Relaxed structures: Pd5Sn7

In Pd5Sn7, every Sn atom was replaced by Al, Ge, In or Pb. Each began in the structure of Pd5Sn7, and the atoms and the lattice relaxed within its symmetry.

Pd5Sn7 (I4mm), relaxed in SG4 (VASP):
{"group": "I4mm", "cell": {"a": 8.692, "c": 6.517}, "sites": [["Pd", "2a", 0, 0, 0.0095], ["Pd", "8d", 0, 0.2413, 0.3404], ["Sn", "2a", 0, 0, 0.6148], ["Sn", "4b", 0, 0.5, 0.1012], ["Sn", "8c", 0.2156, 0.2156, 0.0094]]}

Pd5Sn7 (I4mm), relaxed in r2SCAN+rVV10 (our DFT code):
{"group": "I4mm", "cell": {"a": 8.708, "c": 6.573}, "sites": [["Pd", "2a", 0, 0, 0.9982], ["Pd", "8d", 0, 0.2441, 0.3416], ["Sn", "2a", 0, 0, 0.6084], ["Sn", "4b", 0, 0.5, 0.099], ["Sn", "8c", 0.2155, 0.2155, 0.0136]]}

Pd5Sn7 (I4mm), relaxed in HSE03 (our DFT code):
{"group": "I4mm", "cell": {"a": 8.742, "c": 6.601}, "sites": [["Pd", "2a", 0, 0, 0.9972], ["Pd", "8d", 0, 0.2439, 0.3419], ["Sn", "2a", 0, 0, 0.6082], ["Sn", "4b", 0, 0.5, 0.1017], ["Sn", "8c", 0.2151, 0.2151, 0.0123]]}

Pd5Al7 (I4mm), relaxed in PBEsol (our DFT code):
{"group": "I4mm", "cell": {"a": 8.159, "c": 5.911}, "sites": [["Al", "2a", 0, 0, 0.6168], ["Al", "4b", 0, 0.5, 0.089], ["Al", "8c", 0.2176, 0.2176, 0.0148], ["Pd", "2a", 0, 0, 0.0164], ["Pd", "8d", 0, 0.2465, 0.3388]]}

Pd5Al7 (I4mm), relaxed in SG4 (VASP):
{"group": "I4mm", "cell": {"a": 8.161, "c": 5.892}, "sites": [["Al", "2a", 0, 0, 0.6186], ["Al", "4b", 0, 0.5, 0.0903], ["Al", "8c", 0.217, 0.217, 0.0124], ["Pd", "2a", 0, 0, 0.0189], ["Pd", "8d", 0, 0.2459, 0.3395]]}

Pd5Al7 (I4mm), relaxed in HSE06 (our DFT code):
{"group": "I4mm", "cell": {"a": 8.198, "c": 5.905}, "sites": [["Al", "2a", 0, 0, 0.6145], ["Al", "4b", 0, 0.5, 0.0888], ["Al", "8c", 0.2172, 0.2172, 0.0154], ["Pd", "2a", 0, 0, 0.014], ["Pd", "8d", 0, 0.2473, 0.3395]]}

Pd5Al7 (I4mm), relaxed in HSE03 (our DFT code):
{"group": "I4mm", "cell": {"a": 8.2, "c": 5.915}, "sites": [["Al", "2a", 0, 0, 0.6144], ["Al", "4b", 0, 0.5, 0.0887], ["Al", "8c", 0.2173, 0.2173, 0.0156], ["Pd", "2a", 0, 0, 0.0136], ["Pd", "8d", 0, 0.2475, 0.3394]]}

Pd5Ge7 (I4mm), relaxed in PBEsol (our DFT code):
{"group": "I4mm", "cell": {"a": 8.113, "c": 6.225}, "sites": [["Ge", "2a", 0, 0, 0.6026], ["Ge", "4b", 0, 0.5, 0.0967], ["Ge", "8c", 0.2156, 0.2156, 0.0175], ["Pd", "2a", 0, 0, 0.9826], ["Pd", "8d", 0, 0.2485, 0.3442]]}

Pd5Ge7 (I4mm), relaxed in SG4 (VASP):
{"group": "I4mm", "cell": {"a": 8.106, "c": 6.199}, "sites": [["Ge", "2a", 0, 0, 0.6047], ["Ge", "4b", 0, 0.5, 0.0969], ["Ge", "8c", 0.2159, 0.2159, 0.0166], ["Pd", "2a", 0, 0, 0.9856], ["Pd", "8d", 0, 0.248, 0.3438]]}

Pd5Ge7 (I4mm), relaxed in HSE06 (our DFT code):
{"group": "I4mm", "cell": {"a": 8.125, "c": 6.275}, "sites": [["Ge", "2a", 0, 0, 0.6004], ["Ge", "4b", 0, 0.5, 0.0991], ["Ge", "8c", 0.2149, 0.2149, 0.017], ["Pd", "2a", 0, 0, 0.9769], ["Pd", "8d", 0, 0.2498, 0.3456]]}

Pd5Ge7 (I4mm), relaxed in HSE03 (our DFT code):
{"group": "I4mm", "cell": {"a": 8.139, "c": 6.281}, "sites": [["Ge", "2a", 0, 0, 0.6005], ["Ge", "4b", 0, 0.5, 0.0987], ["Ge", "8c", 0.215, 0.215, 0.0172], ["Pd", "2a", 0, 0, 0.9773], ["Pd", "8d", 0, 0.2497, 0.3454]]}

Pd5In7 (I4mm), relaxed in PBEsol (our DFT code):
{"group": "I4mm", "cell": {"a": 8.717, "c": 6.337}, "sites": [["In", "2a", 0, 0, 0.6237], ["In", "4b", 0, 0.5, 0.0894], ["In", "8c", 0.2166, 0.2166, 0.0105], ["Pd", "2a", 0, 0, 0.0344], ["Pd", "8d", 0, 0.2391, 0.3367]]}

Pd5In7 (I4mm), relaxed in SG4 (VASP):
{"group": "I4mm", "cell": {"a": 8.718, "c": 6.324}, "sites": [["In", "2a", 0, 0, 0.6256], ["In", "4b", 0, 0.5, 0.0911], ["In", "8c", 0.2161, 0.2161, 0.0081], ["Pd", "2a", 0, 0, 0.0371], ["Pd", "8d", 0, 0.2385, 0.3371]]}

Pd5In7 (I4mm), relaxed in HSE06 (our DFT code):
{"group": "I4mm", "cell": {"a": 8.797, "c": 6.37}, "sites": [["In", "2a", 0, 0, 0.6201], ["In", "4b", 0, 0.5, 0.0893], ["In", "8c", 0.2161, 0.2161, 0.0118], ["Pd", "2a", 0, 0, 0.031], ["Pd", "8d", 0, 0.2407, 0.3372]]}

Pd5In7 (I4mm), relaxed in HSE03 (our DFT code):
{"group": "I4mm", "cell": {"a": 8.806, "c": 6.38}, "sites": [["In", "2a", 0, 0, 0.6202], ["In", "4b", 0, 0.5, 0.0894], ["In", "8c", 0.2162, 0.2162, 0.0118], ["Pd", "2a", 0, 0, 0.0309], ["Pd", "8d", 0, 0.2408, 0.3371]]}

Pd5Pb7 (I4mm), relaxed in PBEsol (our DFT code):
{"group": "I4mm", "cell": {"a": 9.048, "c": 6.632}, "sites": [["Pb", "2a", 0, 0, 0.6236], ["Pb", "4b", 0, 0.5, 0.1136], ["Pb", "8c", 0.2134, 0.2134, 0.9941], ["Pd", "2a", 0, 0, 0.0409], ["Pd", "8d", 0, 0.2338, 0.3394]]}

Pd5Pb7 (I4mm), relaxed in SG4 (VASP):
{"group": "I4mm", "cell": {"a": 9.04, "c": 6.615}, "sites": [["Pb", "2a", 0, 0, 0.6255], ["Pb", "4b", 0, 0.5, 0.1153], ["Pb", "8c", 0.213, 0.213, 0.9917], ["Pd", "2a", 0, 0, 0.0436], ["Pd", "8d", 0, 0.2332, 0.3398]]}

Pd5Pb7 (I4mm), relaxed in r2SCAN+rVV10 (our DFT code):
{"group": "I4mm", "cell": {"a": 9.074, "c": 6.651}, "sites": [["Pb", "2a", 0, 0, 0.6205], ["Pb", "4b", 0, 0.5, 0.112], ["Pb", "8c", 0.2135, 0.2135, 0.9962], ["Pd", "2a", 0, 0, 0.0354], ["Pd", "8d", 0, 0.2356, 0.3403]]}

Pd5Pb7 (I4mm), relaxed in HSE06 (our DFT code):
{"group": "I4mm", "cell": {"a": 9.111, "c": 6.687}, "sites": [["Pb", "2a", 0, 0, 0.618], ["Pb", "4b", 0, 0.5, 0.1147], ["Pb", "8c", 0.2133, 0.2133, 0.9968], ["Pd", "2a", 0, 0, 0.0301], ["Pd", "8d", 0, 0.236, 0.3402]]}

Pd5Pb7 (I4mm), relaxed in HSE03 (our DFT code):
{"group": "I4mm", "cell": {"a": 9.129, "c": 6.689}, "sites": [["Pb", "2a", 0, 0, 0.6183], ["Pb", "4b", 0, 0.5, 0.1142], ["Pb", "8c", 0.2132, 0.2132, 0.9964], ["Pd", "2a", 0, 0, 0.0319], ["Pd", "8d", 0, 0.2361, 0.3404]]}

Pd5Pb7 (I4mm), held on the lattice of Pd5Sn7, relaxed in r2SCAN (our DFT code):
{"group": "I4mm", "cell": {"a": 8.745, "c": 6.616}, "sites": [["Pb", "2a", 0, 0, 0.6264], ["Pb", "4b", 0, 0.5, 0.1126], ["Pb", "8c", 0.2147, 0.2147, 0.9966], ["Pd", "2a", 0, 0, 0.0305], ["Pd", "8d", 0, 0.2352, 0.3393]]}

Pd5Pb7 (I4mm), held on the lattice of Pd5Sn7, relaxed in PBEsol (our DFT code):
{"group": "I4mm", "cell": {"a": 8.702, "c": 6.537}, "sites": [["Pb", "2a", 0, 0, 0.6301], ["Pb", "4b", 0, 0.5, 0.1147], ["Pb", "8c", 0.2137, 0.2137, 0.9915], ["Pd", "2a", 0, 0, 0.039], ["Pd", "8d", 0, 0.234, 0.3403]]}

Pd5Pb7 (I4mm), held on the lattice of Pd5Sn7, relaxed in SG4 (VASP):
{"group": "I4mm", "cell": {"a": 8.693, "c": 6.516}, "sites": [["Pb", "2a", 0, 0, 0.6316], ["Pb", "4b", 0, 0.5, 0.1158], ["Pb", "8c", 0.2133, 0.2133, 0.9894], ["Pd", "2a", 0, 0, 0.0415], ["Pd", "8d", 0, 0.2337, 0.3408]]}

Pd5Pb7 (I4mm), held on the lattice of Pd5Sn7, relaxed in HSE06 (our DFT code):
{"group": "I4mm", "cell": {"a": 8.726, "c": 6.596}, "sites": [["Pb", "2a", 0, 0, 0.6253], ["Pb", "4b", 0, 0.5, 0.1138], ["Pb", "8c", 0.2146, 0.2146, 0.997], ["Pd", "2a", 0, 0, 0.0266], ["Pd", "8d", 0, 0.2353, 0.3395]]}

Pd5Pb7 (I4mm), held on the lattice of Pd5Sn7, relaxed in HSE03 (our DFT code):
{"group": "I4mm", "cell": {"a": 8.742, "c": 6.601}, "sites": [["Pb", "2a", 0, 0, 0.6257], ["Pb", "4b", 0, 0.5, 0.1139], ["Pb", "8c", 0.2145, 0.2145, 0.9963], ["Pd", "2a", 0, 0, 0.0282], ["Pd", "8d", 0, 0.2353, 0.3396]]}
